Relaxed structures: Ga2Al4AsPSb4

In Ga2Al4AsPSb4, every Ga atom was replaced by B or In. Each began in the structure of Ga2Al4AsPSb4, and the atoms and the lattice relaxed within its symmetry.

In2Al4AsPSb4 (P3m1), held on the lattice of Ga2Al4AsPSb4, relaxed in PBE (VASP):
{"group": "P3m1", "cell": {"a": 4.259, "c": 20.892}, "sites": [["Al", "1a", 0, 0, 0.3443], ["Al", "1b", "1/3", "2/3", 0.5139], ["Al", "1b", "1/3", "2/3", 0.9885], ["Al", "1c", "2/3", "1/3", 0.6527], ["As", "1a", 0, 0, 0.9583], ["In", "1a", 0, 0, 0.8332], ["In", "1c", "2/3", "1/3", 0.1693], ["P", "1b", "1/3", "2/3", 0.6262], ["Sb", "1a", 0, 0, 0.47], ["Sb", "1b", "1/3", "2/3", 0.1139], ["Sb", "1c", "2/3", "1/3", 0.3017], ["Sb", "1c", "2/3", "1/3", 0.778]]}
